Relaxed structures: ZnAl

One point defect at a time was put into ZnAl: Al-on-Zn antisite; O interstitial; C interstitial. The perfect cell has 32 atoms. Its lattice was held, and the atoms relaxed.

A neutral Al-on-Zn antisite in ZnAl (P4/nmm), 32-atom cell, relaxed in r2SCAN:
{"group": "I4mm", "cell": {"a": 7.929, "c": 15.442}, "sites": [["Al", "2a", 0, 0, 0.0592], ["Al", "2a", 0, 0, 0.5596], ["Al", "2a", 0, 0, 0.8169], ["Al", "4b", 0, 0.5, 0.0597], ["Al", "8c", 0.2499, 0.2499, 0.5596], ["Al", "8d", 0, 0.2494, 0.1904], ["Al", "8d", 0, 0.251, 0.6894], ["Zn", "2a", 0, 0, 0.315], ["Zn", "4b", 0, 0.5, 0.3149], ["Zn", "8c", 0.2496, 0.2496, 0.8152], ["Zn", "8d", 0, 0.2491, 0.4347], ["Zn", "8d", 0, 0.2527, 0.9357]]}

A neutral Al-on-Zn antisite in ZnAl (P4/nmm), 32-atom cell, relaxed in PBEsol:
{"group": "I4mm", "cell": {"a": 7.934, "c": 15.425}, "sites": [["Al", "2a", 0, 0, 0.0582], ["Al", "2a", 0, 0, 0.5587], ["Al", "2a", 0, 0, 0.8178], ["Al", "4b", 0, 0.5, 0.059], ["Al", "8c", 0.2499, 0.2499, 0.5588], ["Al", "8d", 0, 0.2492, 0.1912], ["Al", "8d", 0, 0.2512, 0.69], ["Zn", "2a", 0, 0, 0.3157], ["Zn", "4b", 0, 0.5, 0.3156], ["Zn", "8c", 0.2497, 0.2497, 0.816], ["Zn", "8d", 0, 0.2491, 0.4339], ["Zn", "8d", 0, 0.2534, 0.9352]]}

A neutral Al-on-Zn antisite in ZnAl (P4/nmm), 32-atom cell, relaxed in r2SCAN+rVV10:
{"group": "I4mm", "cell": {"a": 7.903, "c": 15.408}, "sites": [["Al", "2a", 0, 0, 0.0589], ["Al", "2a", 0, 0, 0.5593], ["Al", "2a", 0, 0, 0.8171], ["Al", "4b", 0, 0.5, 0.0595], ["Al", "8c", 0.2499, 0.2499, 0.5594], ["Al", "8d", 0, 0.2493, 0.1906], ["Al", "8d", 0, 0.251, 0.6896], ["Zn", "2a", 0, 0, 0.3153], ["Zn", "4b", 0, 0.5, 0.3152], ["Zn", "8c", 0.2497, 0.2497, 0.8155], ["Zn", "8d", 0, 0.2491, 0.4345], ["Zn", "8d", 0, 0.2529, 0.9355]]}

A neutral O interstitial in ZnAl (P4/nmm), 32-atom cell, relaxed in r2SCAN:
{"group": "I-42m", "cell": {"a": 7.929, "c": 15.442}, "sites": [["Al", "8i", 0.1227, 0.1227, 0.9339], ["Al", "8i", 0.1337, 0.1337, 0.4285], ["Al", "16j", 0.1243, 0.374, 0.0654], ["O", "2b", 0, 0, 0.5], ["Zn", "8i", 0.1243, 0.1243, 0.6909], ["Zn", "8i", 0.1259, 0.1259, 0.19], ["Zn", "16j", 0.1213, 0.3724, 0.8085]]}

A neutral O interstitial in ZnAl (P4/nmm), 32-atom cell, relaxed in PBEsol:
{"group": "I-42m", "cell": {"a": 7.934, "c": 15.425}, "sites": [["Al", "8i", 0.1224, 0.1224, 0.9332], ["Al", "8i", 0.134, 0.134, 0.4274], ["Al", "16j", 0.1248, 0.3741, 0.0659], ["O", "2b", 0, 0, 0.5], ["Zn", "8i", 0.1239, 0.1239, 0.6915], ["Zn", "8i", 0.1264, 0.1264, 0.1907], ["Zn", "16j", 0.1205, 0.372, 0.8079]]}

A neutral O interstitial in ZnAl (P4/nmm), 32-atom cell, relaxed in r2SCAN+rVV10:
{"group": "I-42m", "cell": {"a": 7.903, "c": 15.408}, "sites": [["Al", "8i", 0.1227, 0.1227, 0.9338], ["Al", "8i", 0.1337, 0.1337, 0.4283], ["Al", "16j", 0.1243, 0.374, 0.0656], ["O", "2b", 0, 0, 0.5], ["Zn", "8i", 0.1242, 0.1242, 0.6911], ["Zn", "8i", 0.1259, 0.1259, 0.1903], ["Zn", "16j", 0.1213, 0.3724, 0.8083]]}

A neutral C interstitial in ZnAl (P4/nmm), 32-atom cell, relaxed in r2SCAN:
{"group": "I4mm", "cell": {"a": 7.929, "c": 15.442}, "sites": [["Al", "2a", 0, 0, 0.4404], ["Al", "2a", 0, 0, 0.9459], ["Al", "4b", 0, 0.5, 0.4412], ["Al", "8c", 0.2467, 0.2467, 0.4434], ["Al", "8d", 0, 0.2488, 0.31], ["Al", "8d", 0, 0.2583, 0.8097], ["C", "2a", 0, 0, 0.8108], ["Zn", "2a", 0, 0, 0.1856], ["Zn", "2a", 0, 0, 0.6696], ["Zn", "4b", 0, 0.5, 0.1855], ["Zn", "8c", 0.2456, 0.2456, 0.1832], ["Zn", "8d", 0, 0.2486, 0.0655], ["Zn", "8d", 0, 0.2558, 0.5649]]}

A neutral C interstitial in ZnAl (P4/nmm), 32-atom cell, relaxed in PBEsol:
{"group": "I4mm", "cell": {"a": 7.934, "c": 15.425}, "sites": [["Al", "2a", 0, 0, 0.4407], ["Al", "2a", 0, 0, 0.9478], ["Al", "4b", 0, 0.5, 0.4418], ["Al", "8c", 0.2469, 0.2469, 0.444], ["Al", "8d", 0, 0.2485, 0.3089], ["Al", "8d", 0, 0.259, 0.8086], ["C", "2a", 0, 0, 0.8122], ["Zn", "2a", 0, 0, 0.1844], ["Zn", "2a", 0, 0, 0.6706], ["Zn", "4b", 0, 0.5, 0.1844], ["Zn", "8c", 0.2466, 0.2466, 0.1827], ["Zn", "8d", 0, 0.2494, 0.0666], ["Zn", "8d", 0, 0.2554, 0.5653]]}

A neutral C interstitial in ZnAl (P4/nmm), 32-atom cell, relaxed in r2SCAN+rVV10:
{"group": "I4mm", "cell": {"a": 7.903, "c": 15.408}, "sites": [["Al", "2a", 0, 0, 0.4405], ["Al", "2a", 0, 0, 0.9462], ["Al", "4b", 0, 0.5, 0.4414], ["Al", "8c", 0.2467, 0.2467, 0.4435], ["Al", "8d", 0, 0.2487, 0.3098], ["Al", "8d", 0, 0.2587, 0.8095], ["C", "2a", 0, 0, 0.8109], ["Zn", "2a", 0, 0, 0.1853], ["Zn", "2a", 0, 0, 0.6697], ["Zn", "4b", 0, 0.5, 0.1851], ["Zn", "8c", 0.2458, 0.2458, 0.183], ["Zn", "8d", 0, 0.2486, 0.0658], ["Zn", "8d", 0, 0.2557, 0.5651]]}
